Relaxed structures: Cd3ZnSe4

In Cd3ZnSe4, one Cd atom in 12 (site 1 of 3) was replaced by In, Sb or Au. All runs used one cell of 32 atoms, in which the atoms and the lattice relaxed.

In substituting for Cd (site 1 of 3) in Cd3ZnSe4 (Pm), 1 in 12, relaxed in r2SCAN:
32
Lattice="-7.0047 0 -7.4023 7.013 0 -7.4101 7.0088 -8.4923 -0.0039" pbc="T T T"
Se 4.551 -4.248 -13.555
Zn 0.049 0 -13.579
Se 0.803 -2.127 -12.472
Cd 3.455 -6.351 -12.387
Cd 3.465 -2.12 -12.415
Se 4.349 -6.364 -9.904
Cd 7.003 -6.35 -9.92
Se -2.66 -2.128 -9.9
Cd -0.006 -2.143 -9.916
Se 4.365 -2.117 -9.892
Cd 3.491 -4.262 -8.566
Cd -3.494 0 -8.587
In 3.494 0 -8.591
Se 7.846 -4.258 -8.507
Se 0.837 -4.234 -8.503
Se 0.827 0 -8.511
Zn 0.01 -4.243 -6.173
Zn 7.018 -4.249 -6.177
Se -2.462 0 -6.154
Se 4.548 0 -6.163
Se 4.547 -4.245 -6.149
Zn 0.007 0 -6.141
Se 0.799 -6.365 -5.066
Se 7.8 -6.371 -5.062
Se 0.791 -2.122 -5.058
Cd 3.461 -6.372 -5.009
Cd 3.45 -2.141 -4.981
Se 4.361 -6.375 -2.485
Cd 7.055 -6.366 -2.483
Cd 0.046 -2.126 -2.479
Cd 3.487 -4.23 -1.16
Se 0.848 0 -1.098

In substituting for Cd (site 1 of 3) in Cd3ZnSe4 (Pm), 1 in 12, relaxed in PBEsol:
32
Lattice="-6.9472 0 -7.3411 6.9553 0 -7.3487 6.9513 -8.4315 -0.0038" pbc="T T T"
Zn 0.046 0 -13.468
Se 4.507 -4.216 -13.44
Se 0.793 -2.11 -12.368
Cd 3.423 -6.304 -12.284
Cd 3.432 -2.101 -12.315
Se 4.321 -6.32 -9.823
Cd 6.954 -6.303 -9.837
Se -2.63 -2.112 -9.819
Cd 0.003 -2.128 -9.833
Se 4.33 -2.113 -9.816
Cd 3.461 -4.237 -8.495
Cd -3.462 0 -8.52
In 3.471 0 -8.527
Se 0.83 -4.206 -8.436
Se 7.781 -4.225 -8.439
Se 0.821 0 -8.442
Zn 0.01 -4.214 -6.119
Se 4.503 -4.216 -6.095
Zn 6.961 -4.218 -6.123
Se -2.443 0 -6.104
Zn 0.014 0 -6.085
Se 4.502 0 -6.105
Se 0.789 -6.321 -5.023
Cd 3.428 -6.331 -4.97
Se 7.734 -6.323 -5.016
Se 0.783 -2.109 -5.012
Cd 3.418 -2.128 -4.939
Se 4.326 -6.319 -2.471
Cd 6.997 -6.323 -2.46
Cd 0.045 -2.109 -2.457
Cd 3.457 -4.195 -1.15
Se 0.844 0 -1.093

Sb substituting for Cd (site 1 of 3) in Cd3ZnSe4 (Pm), 1 in 12, relaxed in r2SCAN:
32
Lattice="-7.1278 0 -7.4361 7.0024 0 -7.3166 7.0651 -8.4143 0.0597" pbc="T T T"
Se 4.506 -4.199 -13.484
Zn 0.12 0 -13.499
Se 0.793 -2.165 -12.434
Cd 3.382 -6.287 -12.337
Cd 3.452 -2.122 -12.239
Cd -0.226 -2.208 -9.971
Cd 6.839 -6.206 -9.911
Se -2.862 -2.213 -9.888
Se 4.203 -6.201 -9.829
Se 4.349 -1.912 -9.743
Cd -3.534 0 -8.625
Se 0.395 0 -8.65
Se 0.776 -4.196 -8.526
Se 7.841 -4.219 -8.467
Cd 3.434 -4.064 -8.498
Sb 3.136 0 -8.027
Zn -0.019 -4.193 -6.202
Se -2.587 0 -6.163
Zn -0.141 0 -6.226
Se 4.569 -4.215 -6.108
Zn 7.046 -4.222 -6.142
Se 4.809 0 -5.773
Se 0.856 -6.249 -5.057
Se 0.775 -2.065 -5.107
Se 7.84 -6.349 -5.048
Cd 3.444 -2.127 -4.961
Cd 3.515 -6.293 -4.863
Cd 0.033 -2.07 -2.508
Se 4.411 -6.503 -2.367
Cd 7.099 -6.344 -2.449
Cd 3.497 -4.351 -1.122
Se 0.926 0 -1.104

Sb substituting for Cd (site 1 of 3) in Cd3ZnSe4 (Pm), 1 in 12, relaxed in PBEsol:
32
Lattice="-7.0852 0 -7.3661 6.9367 0 -7.2248 7.0109 -8.367 0.0706" pbc="T T T"
Zn 0.117 0 -13.357
Se 4.444 -4.166 -13.316
Se 0.77 -2.154 -12.305
Cd 3.328 -6.259 -12.214
Cd 3.403 -2.105 -12.075
Cd -0.244 -2.202 -9.87
Cd 6.767 -6.165 -9.8
Se -2.857 -2.195 -9.795
Se 4.154 -6.172 -9.724
Se 4.293 -1.903 -9.595
Se 0.367 0 -8.577
Cd -3.505 0 -8.532
Se 0.755 -4.172 -8.444
Se 7.766 -4.195 -8.373
Cd 3.391 -4.062 -8.391
Sb 3.091 0 -7.925
Zn -0.139 0 -6.166
Zn -0.03 -4.167 -6.134
Zn 6.981 -4.2 -6.063
Se -2.577 0 -6.085
Se 4.519 -4.201 -6.02
Se 4.776 0 -5.7
Se 0.759 -2.052 -5.057
Se 7.77 -6.315 -4.987
Se 0.845 -6.213 -5.009
Cd 3.403 -2.108 -4.918
Cd 3.477 -6.262 -4.78
Cd 0.028 -2.057 -2.481
Cd 7.039 -6.31 -2.411
Se 4.367 -6.464 -2.3
Cd 3.466 -4.305 -1.096
Se 0.932 0 -1.108

Au substituting for Cd (site 1 of 3) in Cd3ZnSe4 (Pm), 1 in 12, relaxed in r2SCAN:
32
Lattice="-6.9778 0 -7.3626 6.9985 0 -7.3821 6.9881 -8.3854 -0.0098" pbc="T T T"
Se 4.554 -4.189 -13.508
Zn 0.017 0 -13.512
Cd 3.486 -6.331 -12.385
Se 0.821 -2.099 -12.393
Cd 3.479 -2.097 -12.301
Se 4.336 -6.258 -9.885
Cd 6.985 -6.293 -9.859
Se -2.652 -2.127 -9.875
Cd -0.004 -2.093 -9.849
Se 4.371 -2.003 -9.826
Cd 3.506 -4.137 -8.556
Au 3.343 0 -8.572
Se 0.857 -4.184 -8.459
Se 7.845 -4.202 -8.469
Cd -3.457 0 -8.55
Se 0.812 0 -8.451
Se 4.546 0 -6.238
Zn 0.023 -4.186 -6.137
Se 4.544 -4.197 -6.135
Zn 7.011 -4.199 -6.146
Se -2.459 0 -6.121
Zn 0.001 0 -6.136
Se 0.811 -6.286 -5.021
Se 7.802 -6.295 -5.034
Se 0.814 -2.091 -5.024
Cd 3.476 -2.055 -5.012
Cd 3.469 -6.288 -4.929
Se 4.36 -6.382 -2.454
Cd 7.006 -6.301 -2.474
Cd 0.018 -2.084 -2.464
Cd 3.496 -4.249 -1.184
Se 0.877 0 -1.075

Au substituting for Cd (site 1 of 3) in Cd3ZnSe4 (Pm), 1 in 12, relaxed in PBEsol:
32
Lattice="-6.9287 0 -7.3023 6.9377 0 -7.3108 6.9332 -8.3257 -0.0042" pbc="T T T"
Se 4.502 -4.162 -13.385
Zn 0.015 0 -13.388
Cd 3.44 -6.279 -12.263
Se 0.807 -2.085 -12.282
Cd 3.442 -2.085 -12.188
Cd 6.925 -6.255 -9.763
Se 4.299 -6.22 -9.79
Se -2.634 -2.106 -9.785
Cd -0.008 -2.071 -9.758
Se 4.32 -1.988 -9.731
Cd 3.471 -4.113 -8.481
Cd -3.451 0 -8.474
Au 3.357 0 -8.454
Se 0.844 -4.155 -8.393
Se 7.778 -4.171 -8.397
Se 0.834 0 -8.388
Se 4.504 0 -6.161
Zn 0.019 -4.159 -6.084
Se 4.498 -4.163 -6.078
Zn 6.952 -4.167 -6.088
Se -2.45 0 -6.068
Zn -0.003 0 -6.098
Se 7.732 -6.251 -4.988
Se 0.803 -6.241 -4.976
Se 0.799 -2.075 -4.984
Cd 3.435 -2.046 -4.956
Cd 3.438 -6.24 -4.881
Cd 6.937 -6.25 -2.453
Se 4.315 -6.337 -2.424
Cd 0.003 -2.075 -2.449
Cd 3.467 -4.213 -1.175
Se 0.857 0 -1.078
